Relaxed structures: HfTi3O8

In HfTi3O8, every Ti atom was replaced by V or Zr. Each began in the structure of HfTi3O8, and the atoms and the lattice relaxed within its symmetry.

HfV3O8 (P-4m2), spin-polarized, unstable to distortion according to a learned potential, relaxed in PBE (VASP):
{"group": "P-4m2", "cell": {"a": 3.823, "c": 9.71}, "sites": [["Hf", "1b", 0.5, 0.5, 0], ["O", "2e", 0, 0, 0.3023], ["O", "2f", 0.5, 0.5, 0.2261], ["O", "2g", 0, 0.5, 0.0616], ["O", "2g", 0, 0.5, 0.4614], ["V", "1d", 0, 0, 0.5], ["V", "2g", 0, 0.5, 0.2661]]}

HfZr3O8 (P-4m2), relaxed in PBE (VASP):
{"group": "P-4m2", "cell": {"a": 4.025, "c": 10.726}, "sites": [["Hf", "1b", 0.5, 0.5, 0], ["O", "2e", 0, 0, 0.2979], ["O", "2f", 0.5, 0.5, 0.1987], ["O", "2g", 0, 0.5, 0.0461], ["O", "2g", 0, 0.5, 0.4505], ["Zr", "1d", 0, 0, 0.5], ["Zr", "2g", 0, 0.5, 0.2482]]}

HfZr3O8 (P-4m2), held on the lattice of HfTi3O8, relaxed in PBE (VASP):
{"group": "P-4m2", "cell": {"a": 3.859, "c": 9.927}, "sites": [["Hf", "1b", 0.5, 0.5, 0], ["O", "2e", 0, 0, 0.2908], ["O", "2f", 0.5, 0.5, 0.2064], ["O", "2g", 0, 0.5, 0.0387], ["O", "2g", 0, 0.5, 0.4576], ["Zr", "1d", 0, 0, 0.5], ["Zr", "2g", 0, 0.5, 0.2483]]}
